Relaxed structures: BSiPN4

In BSiPN4, every P atom was replaced by As or Sb. Each began in the structure of BSiPN4, and the atoms and the lattice relaxed within its symmetry.

BSiPN4 (R3), relaxed in HSE06 (VASP):
{"group": "R3", "cell": {"a": 4.567, "c": 13.526}, "sites": [["B", "3a", 0, 0, 0.613], ["N", "3a", 0, 0, 0.1201], ["N", "9b", 0.0237, 0.3448, 0.2818], ["P", "3a", 0, 0, 0.2325], ["Si", "3a", 0, 0, 0.0001]]}

BSiPN4 (R3), relaxed in PBEsol (Quantum ESPRESSO):
{"group": "R3", "cell": {"a": 4.592, "c": 13.612}, "sites": [["B", "3a", 0, 0, 0.6131], ["N", "3a", 0, 0, 0.1198], ["N", "9b", 0.0241, 0.3458, 0.2819], ["P", "3a", 0, 0, 0.2325], ["Si", "3a", 0, 0, 0.9998]]}

BSiPN4 (R3), relaxed in N12 (VASP):
{"group": "R3", "cell": {"a": 4.541, "c": 13.438}, "sites": [["B", "3a", 0, 0, 0.6132], ["N", "3a", 0, 0, 0.1199], ["N", "9b", 0.0237, 0.3454, 0.2818], ["P", "3a", 0, 0, 0.2323], ["Si", "3a", 0, 0, 0.9999]]}

BSiAsN4 (R3), relaxed in PBEsol (Quantum ESPRESSO):
{"group": "R3", "cell": {"a": 4.721, "c": 14.264}, "sites": [["As", "3a", 0, 0, 0.7689], ["B", "3a", 0, 0, 0.3837], ["N", "3a", 0, 0, 0.8864], ["N", "9b", 0.0316, 0.3561, 0.0498], ["Si", "3a", 0, 0, 0.0007]]}

BSiAsN4 (R3), relaxed in r2SCAN (VASP):
{"group": "R3", "cell": {"a": 4.7, "c": 14.156}, "sites": [["As", "3a", 0, 0, 0.2313], ["B", "3a", 0, 0, 0.6161], ["N", "3a", 0, 0, 0.1141], ["N", "9b", 0.0076, 0.3112, 0.6166], ["Si", "3a", 0, 0, 0.9994]]}

BSiAsN4 (R3), relaxed in N12 (VASP):
{"group": "R3", "cell": {"a": 4.667, "c": 14.04}, "sites": [["As", "3a", 0, 0, 0.769], ["B", "3a", 0, 0, 0.3837], ["N", "3a", 0, 0, 0.8859], ["N", "9b", 0.0306, 0.3558, 0.0499], ["Si", "3a", 0, 0, 0.0006]]}

BSiSbN4 (R3), relaxed in PBEsol (Quantum ESPRESSO):
{"group": "R3", "cell": {"a": 4.862, "c": 15.088}, "sites": [["B", "3a", 0, 0, 0.3795], ["N", "3a", 0, 0, 0.893], ["N", "9b", 0.0524, 0.3542, 0.0483], ["Sb", "3a", 0, 0, 0.7705], ["Si", "3a", 0, 0, 0.0011]]}

BSiSbN4 (R3), relaxed in r2SCAN (VASP):
{"group": "R3", "cell": {"a": 4.85, "c": 15.046}, "sites": [["B", "3a", 0, 0, 0.6207], ["N", "3a", 0, 0, 0.1068], ["N", "9b", 0.0203, 0.385, 0.285], ["Sb", "3a", 0, 0, 0.2296], ["Si", "3a", 0, 0, 0.9989]]}

BSiSbN4 (R3), relaxed in N12 (VASP):
{"group": "R3", "cell": {"a": 4.814, "c": 14.942}, "sites": [["B", "3a", 0, 0, 0.3794], ["N", "3a", 0, 0, 0.8933], ["N", "9b", 0.0523, 0.354, 0.0483], ["Sb", "3a", 0, 0, 0.7704], ["Si", "3a", 0, 0, 0.0011]]}

BSiAsN4 (R3), held on the lattice of BSiPN4, relaxed in HSE06 (VASP):
{"group": "R3", "cell": {"a": 4.567, "c": 13.526}, "sites": [["As", "3a", 0, 0, 0.2332], ["B", "3a", 0, 0, 0.6164], ["N", "3a", 0, 0, 0.114], ["N", "9b", 0.0078, 0.311, 0.6164], ["Si", "3a", 0, 0, 0.9981]]}

BSiAsN4 (R3), held on the lattice of BSiPN4, relaxed in PBEsol (Quantum ESPRESSO):
{"group": "R3", "cell": {"a": 4.592, "c": 13.612}, "sites": [["As", "3a", 0, 0, 0.7668], ["B", "3a", 0, 0, 0.3835], ["N", "3a", 0, 0, 0.8865], ["N", "9b", 0.0321, 0.356, 0.05], ["Si", "3a", 0, 0, 0.0023]]}

BSiAsN4 (R3), held on the lattice of BSiPN4, relaxed in r2SCAN (VASP):
{"group": "R3", "cell": {"a": 4.575, "c": 13.533}, "sites": [["As", "3a", 0, 0, 0.7668], ["B", "3a", 0, 0, 0.3836], ["N", "3a", 0, 0, 0.8862], ["N", "9b", 0.0304, 0.3555, 0.0501], ["Si", "3a", 0, 0, 0.0021]]}

BSiAsN4 (R3), held on the lattice of BSiPN4, relaxed in N12 (VASP):
{"group": "R3", "cell": {"a": 4.541, "c": 13.438}, "sites": [["As", "3a", 0, 0, 0.7672], ["B", "3a", 0, 0, 0.3835], ["N", "3a", 0, 0, 0.886], ["N", "9b", 0.0306, 0.3557, 0.0501], ["Si", "3a", 0, 0, 0.0021]]}
